Relaxed structures from a DFT study of S on Sb's site in InSb (F-43m)

They can include metastable forms and reference structures, such as a clean host or a free molecule. Learned potentials proposed many of the starting structures, and made any amorphous part.

A periodic cell (In27SSb26, charge +1), relaxed in r2SCAN+rVV10:
54
Lattice="9.7811 0 -9.7811 0 9.7811 -9.7811 9.7811 9.7811 0" pbc="T T T"
In 9.848 9.846 -19.502
In 12.99 12.998 -19.512
S 11.412 11.396 -17.936
Sb 14.662 14.657 -17.919
Sb 17.963 17.955 -17.918
In 12.992 9.84 -16.353
In 9.821 13.01 -16.343
Sb 11.397 8.171 -14.697
Sb 8.168 11.397 -14.693
Sb 14.66 11.431 -14.686
Sb 11.43 14.661 -14.682
Sb 17.929 14.682 -14.671
Sb 14.677 17.936 -14.671
In 6.524 6.528 -13.042
In 9.788 9.784 -13.033
In 13.044 13.042 -13.026
Sb 11.396 4.877 -11.403
Sb 8.147 8.16 -11.417
Sb 14.665 8.16 -11.403
Sb 4.868 11.399 -11.392
Sb 11.413 11.413 -11.409
Sb 17.952 11.431 -11.393
Sb 8.156 14.668 -11.408
Sb 14.676 14.682 -11.416
Sb 11.429 17.953 -11.386
In 9.781 6.535 -9.788
In 6.532 9.786 -9.779
In 13.036 9.786 -9.773
In 9.784 13.038 -9.78
In 16.287 13.04 -9.782
In 13.04 16.284 -9.777
Sb 8.161 4.879 -8.173
Sb 11.412 8.149 -8.152
Sb 4.865 8.174 -8.17
Sb 8.155 11.413 -8.15
Sb 14.669 11.413 -8.152
Sb 11.412 14.663 -8.151
In 6.521 6.527 -6.513
In 13.048 6.532 -6.521
In 9.791 9.785 -6.528
In 16.293 9.782 -6.528
In 6.538 13.042 -6.521
In 13.042 13.037 -6.519
In 9.787 16.286 -6.524
Sb 4.89 4.887 -4.896
Sb 8.16 8.159 -4.901
Sb 11.411 11.412 -4.892
In 6.522 3.267 -3.258
In 3.276 6.525 -3.262
In 9.772 6.526 -3.258
In 6.526 9.763 -3.258
In 13.041 9.78 -3.271
In 9.781 13.042 -3.276
In 6.527 6.527 -0.011

A periodic cell (In27SSb26, charge -1), relaxed in r2SCAN+rVV10:
54
Lattice="9.7811 0 -9.7811 0 9.7811 -9.7811 9.7811 9.7811 0" pbc="T T T"
In 16.325 16.328 -19.552
S 11.458 11.384 -17.986
Sb 14.641 14.649 -17.989
Sb 17.968 17.965 -17.918
In 9.866 12.836 -16.428
In 9.782 6.515 -16.283
In 6.536 9.784 -16.27
In 16.274 13.05 -16.322
In 13.031 16.26 -16.32
Sb 11.413 8.192 -14.697
Sb 8.169 11.432 -14.669
Sb 14.631 11.38 -14.733
Sb 11.352 14.625 -14.746
Sb 17.93 14.647 -14.671
Sb 14.665 17.897 -14.697
In 13.02 6.534 -13.065
In 3.291 9.768 -13.052
In 13.028 13.05 -13.101
In 9.784 16.289 -13.054
In 9.802 3.278 -13.007
In 9.763 9.775 -13.045
In 16.304 9.799 -13.046
In 16.304 16.291 -13.04
Sb 11.457 4.883 -11.372
Sb 8.173 8.123 -11.406
Sb 14.673 8.153 -11.423
Sb 4.912 11.401 -11.419
Sb 11.417 11.416 -11.433
Sb 17.981 11.388 -11.377
Sb 14.685 14.623 -11.428
Sb 8.143 14.678 -11.417
Sb 11.435 17.926 -11.415
In 6.581 3.278 -9.761
In 9.793 6.498 -9.77
In 6.54 9.768 -9.801
In 13.055 9.798 -9.786
In 3.219 12.91 -9.765
In 9.787 13.043 -9.793
In 13.072 16.279 -9.8
In 0.129 9.815 -9.701
Sb 4.894 8.16 -8.173
Sb 11.421 8.161 -8.156
Sb 8.152 11.415 -8.156
Sb 11.416 14.675 -8.153
Sb 8.221 4.866 -8.097
Sb 14.7 11.418 -8.15
In 3.156 9.817 -6.673
In 3.266 3.253 -6.522
In 6.508 6.504 -6.539
In 9.783 9.78 -6.516
Sb 4.885 4.899 -4.889
Sb 8.14 8.145 -4.898
Sb 11.415 11.412 -4.878
In 6.515 3.261 -3.272

A periodic cell (In27SSb26, atomic moments summing to 0.5 μB), relaxed in r2SCAN+rVV10:
54
Lattice="9.7811 0 -9.7811 0 9.7811 -9.7811 9.7811 9.7811 0" pbc="T T T"
In 9.864 9.853 -19.481
In 12.975 12.948 -19.505
S 11.409 11.397 -17.936
Sb 14.647 14.655 -17.948
Sb 17.959 17.961 -17.919
In 12.959 9.85 -16.388
In 9.838 12.954 -16.367
In 6.522 9.786 -16.29
In 16.299 13.051 -16.31
In 13.044 16.297 -16.302
Sb 11.407 8.182 -14.694
Sb 8.168 11.417 -14.682
Sb 14.649 11.418 -14.699
Sb 11.398 14.658 -14.697
Sb 17.931 14.669 -14.671
Sb 14.671 17.929 -14.674
In 9.793 3.273 -13.034
In 6.525 6.523 -13.041
In 3.273 9.784 -13.042
In 9.775 9.782 -13.039
In 13.038 13.05 -13.048
Sb 11.428 4.879 -11.385
Sb 8.155 8.15 -11.41
Sb 14.669 8.155 -11.411
Sb 4.882 11.416 -11.397
Sb 11.413 11.414 -11.415
Sb 17.958 11.423 -11.386
Sb 8.152 14.674 -11.412
Sb 14.674 14.671 -11.415
Sb 11.424 17.96 -11.387
In 6.527 3.273 -9.771
In 3.266 6.516 -9.78
In 9.782 6.519 -9.784
In 6.527 9.784 -9.79
In 13.04 9.785 -9.778
In 9.784 13.04 -9.783
Sb 4.87 8.184 -8.162
Sb 11.412 8.152 -8.152
Sb 8.151 11.414 -8.152
Sb 14.675 11.414 -8.152
Sb 11.413 14.671 -8.15
Sb 8.179 4.88 -8.139
In 3.263 3.257 -6.518
In 0.004 6.516 -6.514
In 6.51 6.529 -6.525
In 9.786 9.785 -6.523
Sb 4.891 4.894 -4.894
Sb 8.151 8.155 -4.896
Sb 11.411 11.413 -4.887
In 6.519 3.262 -3.263
In 3.262 6.527 -3.272
In 9.78 6.531 -3.252
In 6.525 9.78 -3.258
In 6.532 6.532 -0.001

A periodic cell (In64SSb63, charge +1), relaxed in r2SCAN+rVV10:
128
Lattice="-13.0415 0 13.0415 0 13.0415 13.0415 -13.0415 13.0415 0" pbc="T T T"
In -6.52 6.521 0.008
In -3.245 6.505 3.264
In -6.541 9.801 3.264
Sb -4.891 4.887 4.886
Sb -8.154 8.149 4.886
Sb -11.429 11.444 4.856
Sb -14.643 14.651 4.861
In -6.519 0.007 6.521
In -3.243 3.266 6.503
In -13.033 6.52 6.521
In -6.519 6.523 6.522
In -0.004 6.504 6.505
In -16.3 9.783 6.518
In -9.776 9.802 6.501
In -3.262 9.779 6.523
In -13.04 13.041 6.537
In -6.539 13.038 6.503
In -9.778 16.302 6.54
Sb -8.154 4.887 8.149
Sb -11.401 8.153 8.149
Sb -4.89 8.15 8.151
Sb -14.675 11.41 8.154
Sb -8.153 11.414 8.152
Sb -17.933 14.683 8.151
Sb -11.41 14.671 8.158
Sb -14.668 17.929 8.152
In -6.541 3.265 9.8
In -16.303 6.522 9.779
In -9.777 6.503 9.798
In -3.263 6.523 9.78
In -19.563 9.782 9.781
In -13.035 9.782 9.779
In -6.518 9.779 9.78
In -0.005 9.801 9.802
In -9.78 13.04 9.788
In -3.239 13.037 9.802
In -16.303 13.05 9.779
In -13.043 16.301 9.787
In -6.52 16.294 9.78
In -9.789 19.562 9.781
Sb -11.432 4.859 11.439
Sb -14.675 8.156 11.407
Sb -8.153 8.151 11.414
Sb -17.928 11.41 11.406
Sb -11.413 11.412 11.413
Sb -4.889 11.414 11.415
Sb -21.224 14.652 11.441
Sb -14.669 14.668 11.413
Sb -8.152 14.673 11.413
Sb -17.931 17.928 11.415
Sb -11.409 17.928 11.412
Sb -14.668 21.19 11.415
In -13.043 6.54 13.037
In -6.537 6.503 13.037
In -16.304 9.782 13.047
In -9.781 9.785 13.041
In -3.238 9.802 13.038
In -19.546 13.04 13.04
In -13.039 13.042 13.044
In -6.528 13.04 13.041
In -16.296 16.301 13.04
In -9.783 16.299 13.044
In -3.28 16.302 13.038
In -13.042 19.553 13.04
In -9.78 22.802 13.041
In -26.013 13.109 13.108
In -22.879 16.248 13.096
Sb -14.644 4.864 14.647
Sb -17.934 8.153 14.68
Sb -11.41 8.156 14.671
Sb -21.226 11.443 14.652
Sb -14.669 11.411 14.669
Sb -8.153 11.411 14.673
S -24.454 14.673 14.671
Sb -17.925 14.67 14.671
Sb -11.411 14.67 14.671
Sb -4.897 14.67 14.671
Sb -21.221 17.9 14.691
Sb -14.669 17.928 14.673
Sb -8.151 17.928 14.67
Sb -17.929 21.194 14.661
Sb -11.411 21.182 14.672
Sb -14.634 24.486 14.689
In -22.885 13.105 16.238
In -9.778 6.538 16.302
In -13.041 9.785 16.301
In -6.52 9.78 16.294
In -16.294 13.04 16.302
In -9.783 13.042 16.3
In -3.277 13.038 16.3
In -26.036 16.257 16.253
In -19.543 16.302 16.304
In -13.039 16.299 16.3
In -6.526 16.3 16.303
In -16.301 19.562 16.294
In -9.78 19.553 16.304
In -13.042 22.803 16.303
Sb -14.668 8.151 17.928
Sb -17.931 11.414 17.929
Sb -11.409 11.41 17.929
Sb -21.224 14.69 17.899
Sb -14.669 14.672 17.93
Sb -8.152 14.667 17.93
Sb -24.43 17.904 17.904
Sb -17.926 17.935 17.935
Sb -11.411 17.927 17.932
Sb -21.189 21.196 17.934
Sb -14.674 21.186 17.934
Sb -17.936 24.45 17.933
In -9.788 9.78 19.563
In -13.041 13.039 19.556
In -16.302 16.294 19.562
In -9.78 16.299 19.558
In -19.56 19.564 19.563
Sb -14.668 11.414 21.192
Sb -17.93 14.66 21.194
Sb -11.41 14.669 21.187
Sb -21.188 17.935 21.196
Sb -14.675 17.935 21.187
Sb -24.462 21.194 21.195
Sb -17.93 21.197 21.191
Sb -21.189 24.449 21.186
In -9.78 13.037 22.806
In -13.045 16.302 22.803
Sb -17.936 17.935 24.449
Sb -21.189 21.186 24.449
Sb -14.636 14.69 24.487
Sb -24.434 24.484 24.487

A periodic cell (In27SSb26, charge +1), relaxed in HSE06:
54
Lattice="9.7811 0 -9.7811 0 9.7811 -9.7811 9.7811 9.7811 0" pbc="T T T"
In 9.848 9.846 -19.502
In 12.99 12.998 -19.512
S 11.412 11.396 -17.936
Sb 14.662 14.657 -17.919
Sb 17.963 17.955 -17.918
In 12.992 9.84 -16.353
In 9.821 13.01 -16.343
Sb 11.397 8.171 -14.697
Sb 8.168 11.397 -14.693
Sb 14.66 11.431 -14.686
Sb 11.43 14.661 -14.682
Sb 17.929 14.682 -14.671
Sb 14.677 17.936 -14.671
In 6.524 6.528 -13.042
In 9.788 9.784 -13.033
In 13.044 13.042 -13.026
Sb 11.396 4.877 -11.403
Sb 8.147 8.16 -11.417
Sb 14.665 8.16 -11.403
Sb 4.868 11.399 -11.392
Sb 11.413 11.413 -11.409
Sb 17.952 11.431 -11.393
Sb 8.156 14.668 -11.408
Sb 14.676 14.682 -11.416
Sb 11.429 17.953 -11.386
In 9.781 6.535 -9.788
In 6.532 9.786 -9.779
In 13.036 9.786 -9.773
In 9.784 13.038 -9.78
In 16.287 13.04 -9.782
In 13.04 16.284 -9.777
Sb 8.161 4.879 -8.173
Sb 11.412 8.149 -8.152
Sb 4.865 8.174 -8.17
Sb 8.155 11.413 -8.15
Sb 14.669 11.413 -8.152
Sb 11.412 14.663 -8.151
In 6.521 6.527 -6.513
In 13.048 6.532 -6.521
In 9.791 9.785 -6.528
In 16.293 9.782 -6.528
In 6.538 13.042 -6.521
In 13.042 13.037 -6.519
In 9.787 16.286 -6.524
Sb 4.89 4.887 -4.896
Sb 8.16 8.159 -4.901
Sb 11.411 11.412 -4.892
In 6.522 3.267 -3.258
In 3.276 6.525 -3.262
In 9.772 6.526 -3.258
In 6.526 9.763 -3.258
In 13.041 9.78 -3.271
In 9.781 13.042 -3.276
In 6.527 6.527 -0.011

A periodic cell (In27SSb26, net moment 1 μB), relaxed in HSE06:
54
Lattice="9.7811 0 -9.7811 0 9.7811 -9.7811 9.7811 9.7811 0" pbc="T T T"
In 9.864 9.853 -19.481
In 12.975 12.948 -19.505
S 11.409 11.397 -17.936
Sb 14.647 14.655 -17.948
Sb 17.959 17.961 -17.919
In 12.959 9.85 -16.388
In 9.838 12.954 -16.367
In 6.522 9.786 -16.29
In 16.299 13.051 -16.31
In 13.044 16.297 -16.302
Sb 11.407 8.182 -14.694
Sb 8.168 11.417 -14.682
Sb 14.649 11.418 -14.699
Sb 11.398 14.658 -14.697
Sb 17.931 14.669 -14.671
Sb 14.671 17.929 -14.674
In 9.793 3.273 -13.034
In 6.525 6.523 -13.041
In 3.273 9.784 -13.042
In 9.775 9.782 -13.039
In 13.038 13.05 -13.048
Sb 11.428 4.879 -11.385
Sb 8.155 8.15 -11.41
Sb 14.669 8.155 -11.411
Sb 4.882 11.416 -11.397
Sb 11.413 11.414 -11.415
Sb 17.958 11.423 -11.386
Sb 8.152 14.674 -11.412
Sb 14.674 14.671 -11.415
Sb 11.424 17.96 -11.387
In 6.527 3.273 -9.771
In 3.266 6.516 -9.78
In 9.782 6.519 -9.784
In 6.527 9.784 -9.79
In 13.04 9.785 -9.778
In 9.784 13.04 -9.783
Sb 4.87 8.184 -8.162
Sb 11.412 8.152 -8.152
Sb 8.151 11.414 -8.152
Sb 14.675 11.414 -8.152
Sb 11.413 14.671 -8.15
Sb 8.179 4.88 -8.139
In 3.263 3.257 -6.518
In 0.004 6.516 -6.514
In 6.51 6.529 -6.525
In 9.786 9.785 -6.523
Sb 4.891 4.894 -4.894
Sb 8.151 8.155 -4.896
Sb 11.411 11.413 -4.887
In 6.519 3.262 -3.263
In 3.262 6.527 -3.272
In 9.78 6.531 -3.252
In 6.525 9.78 -3.258
In 6.532 6.532 -0.001

A periodic cell (In27SSb26, charge -1), relaxed in HSE06:
54
Lattice="9.7811 0 -9.7811 0 9.7811 -9.7811 9.7811 9.7811 0" pbc="T T T"
In 16.325 16.328 -19.552
S 11.458 11.384 -17.986
Sb 14.641 14.649 -17.989
Sb 17.968 17.965 -17.918
In 9.866 12.836 -16.428
In 9.782 6.515 -16.283
In 6.536 9.784 -16.27
In 16.274 13.05 -16.322
In 13.031 16.26 -16.32
Sb 11.413 8.192 -14.697
Sb 8.169 11.432 -14.669
Sb 14.631 11.38 -14.733
Sb 11.352 14.625 -14.746
Sb 17.93 14.647 -14.671
Sb 14.665 17.897 -14.697
In 13.02 6.534 -13.065
In 3.291 9.768 -13.052
In 13.028 13.05 -13.101
In 9.784 16.289 -13.054
In 9.802 3.278 -13.007
In 9.763 9.775 -13.045
In 16.304 9.799 -13.046
In 16.304 16.291 -13.04
Sb 11.457 4.883 -11.372
Sb 8.173 8.123 -11.406
Sb 14.673 8.153 -11.423
Sb 4.912 11.401 -11.419
Sb 11.417 11.416 -11.433
Sb 17.981 11.388 -11.377
Sb 14.685 14.623 -11.428
Sb 8.143 14.678 -11.417
Sb 11.435 17.926 -11.415
In 6.581 3.278 -9.761
In 9.793 6.498 -9.77
In 6.54 9.768 -9.801
In 13.055 9.798 -9.786
In 3.219 12.91 -9.765
In 9.787 13.043 -9.793
In 13.072 16.279 -9.8
In 0.129 9.815 -9.701
Sb 4.894 8.16 -8.173
Sb 11.421 8.161 -8.156
Sb 8.152 11.415 -8.156
Sb 11.416 14.675 -8.153
Sb 8.221 4.866 -8.097
Sb 14.7 11.418 -8.15
In 3.156 9.817 -6.673
In 3.266 3.253 -6.522
In 6.508 6.504 -6.539
In 9.783 9.78 -6.516
Sb 4.885 4.899 -4.889
Sb 8.14 8.145 -4.898
Sb 11.415 11.412 -4.878
In 6.515 3.261 -3.272

A periodic cell (In27SSb26, charge +1), relaxed in DD-RSH-CAM:
54
Lattice="9.7811 0 -9.7811 0 9.7811 -9.7811 9.7811 9.7811 0" pbc="T T T"
In 9.848 9.846 -19.502
In 12.99 12.998 -19.512
S 11.412 11.396 -17.936
Sb 14.662 14.657 -17.919
Sb 17.963 17.955 -17.918
In 12.992 9.84 -16.353
In 9.821 13.01 -16.343
Sb 11.397 8.171 -14.697
Sb 8.168 11.397 -14.693
Sb 14.66 11.431 -14.686
Sb 11.43 14.661 -14.682
Sb 17.929 14.682 -14.671
Sb 14.677 17.936 -14.671
In 6.524 6.528 -13.042
In 9.788 9.784 -13.033
In 13.044 13.042 -13.026
Sb 11.396 4.877 -11.403
Sb 8.147 8.16 -11.417
Sb 14.665 8.16 -11.403
Sb 4.868 11.399 -11.392
Sb 11.413 11.413 -11.409
Sb 17.952 11.431 -11.393
Sb 8.156 14.668 -11.408
Sb 14.676 14.682 -11.416
Sb 11.429 17.953 -11.386
In 9.781 6.535 -9.788
In 6.532 9.786 -9.779
In 13.036 9.786 -9.773
In 9.784 13.038 -9.78
In 16.287 13.04 -9.782
In 13.04 16.284 -9.777
Sb 8.161 4.879 -8.173
Sb 11.412 8.149 -8.152
Sb 4.865 8.174 -8.17
Sb 8.155 11.413 -8.15
Sb 14.669 11.413 -8.152
Sb 11.412 14.663 -8.151
In 6.521 6.527 -6.513
In 13.048 6.532 -6.521
In 9.791 9.785 -6.528
In 16.293 9.782 -6.528
In 6.538 13.042 -6.521
In 13.042 13.037 -6.519
In 9.787 16.286 -6.524
Sb 4.89 4.887 -4.896
Sb 8.16 8.159 -4.901
Sb 11.411 11.412 -4.892
In 6.522 3.267 -3.258
In 3.276 6.525 -3.262
In 9.772 6.526 -3.258
In 6.526 9.763 -3.258
In 13.041 9.78 -3.271
In 9.781 13.042 -3.276
In 6.527 6.527 -0.011

A periodic cell (In27SSb26, net moment 1 μB), relaxed in DD-RSH-CAM:
54
Lattice="9.7811 0 -9.7811 0 9.7811 -9.7811 9.7811 9.7811 0" pbc="T T T"
In 9.864 9.853 -19.481
In 12.975 12.948 -19.505
S 11.409 11.397 -17.936
Sb 14.647 14.655 -17.948
Sb 17.959 17.961 -17.919
In 12.959 9.85 -16.388
In 9.838 12.954 -16.367
In 6.522 9.786 -16.29
In 16.299 13.051 -16.31
In 13.044 16.297 -16.302
Sb 11.407 8.182 -14.694
Sb 8.168 11.417 -14.682
Sb 14.649 11.418 -14.699
Sb 11.398 14.658 -14.697
Sb 17.931 14.669 -14.671
Sb 14.671 17.929 -14.674
In 9.793 3.273 -13.034
In 6.525 6.523 -13.041
In 3.273 9.784 -13.042
In 9.775 9.782 -13.039
In 13.038 13.05 -13.048
Sb 11.428 4.879 -11.385
Sb 8.155 8.15 -11.41
Sb 14.669 8.155 -11.411
Sb 4.882 11.416 -11.397
Sb 11.413 11.414 -11.415
Sb 17.958 11.423 -11.386
Sb 8.152 14.674 -11.412
Sb 14.674 14.671 -11.415
Sb 11.424 17.96 -11.387
In 6.527 3.273 -9.771
In 3.266 6.516 -9.78
In 9.782 6.519 -9.784
In 6.527 9.784 -9.79
In 13.04 9.785 -9.778
In 9.784 13.04 -9.783
Sb 4.87 8.184 -8.162
Sb 11.412 8.152 -8.152
Sb 8.151 11.414 -8.152
Sb 14.675 11.414 -8.152
Sb 11.413 14.671 -8.15
Sb 8.179 4.88 -8.139
In 3.263 3.257 -6.518
In 0.004 6.516 -6.514
In 6.51 6.529 -6.525
In 9.786 9.785 -6.523
Sb 4.891 4.894 -4.894
Sb 8.151 8.155 -4.896
Sb 11.411 11.413 -4.887
In 6.519 3.262 -3.263
In 3.262 6.527 -3.272
In 9.78 6.531 -3.252
In 6.525 9.78 -3.258
In 6.532 6.532 -0.001

A periodic cell (In27SSb26, charge -1), relaxed in DD-RSH-CAM:
54
Lattice="9.7811 0 -9.7811 0 9.7811 -9.7811 9.7811 9.7811 0" pbc="T T T"
In 16.325 16.324 -19.552
In 9.907 9.827 -19.478
S 11.45 11.372 -17.984
Sb 14.639 14.644 -17.993
Sb 17.97 17.965 -17.921
In 12.934 9.827 -16.453
In 9.869 12.835 -16.428
In 9.783 6.515 -16.285
In 6.536 9.783 -16.271
In 16.274 13.05 -16.325
In 13.031 16.257 -16.32
Sb 11.413 8.193 -14.702
Sb 8.168 11.432 -14.672
Sb 14.632 11.382 -14.733
Sb 11.35 14.624 -14.743
Sb 17.932 14.643 -14.673
Sb 14.664 17.897 -14.696
In 13.022 6.535 -13.066
In 13.027 13.051 -13.1
In 9.792 16.295 -13.051
In 9.806 3.275 -13.01
In 3.292 9.769 -13.047
In 9.763 9.778 -13.046
In 16.305 9.801 -13.049
In 16.305 16.29 -13.043
Sb 11.462 4.875 -11.373
Sb 8.174 8.12 -11.406
Sb 14.677 8.153 -11.425
Sb 4.908 11.407 -11.417
Sb 11.417 11.415 -11.43
Sb 17.98 11.392 -11.378
Sb 14.683 14.626 -11.428
Sb 8.146 14.68 -11.421
Sb 11.43 17.933 -11.408
In 6.575 3.278 -9.761
In 9.797 6.492 -9.767
In 6.538 9.771 -9.804
In 13.057 9.795 -9.788
In 3.206 12.895 -9.751
In 9.785 13.046 -9.794
In 13.072 16.283 -9.8
Sb 4.889 8.166 -8.17
Sb 11.422 8.16 -8.155
Sb 8.153 11.413 -8.158
Sb 11.418 14.674 -8.155
Sb 8.216 4.862 -8.096
Sb 14.697 11.414 -8.149
In 3.269 3.256 -6.52
In 6.509 6.511 -6.543
In 9.783 9.782 -6.517
Sb 4.89 4.901 -4.89
Sb 8.143 8.145 -4.897
Sb 11.419 11.409 -4.88
In 6.517 3.257 -3.271
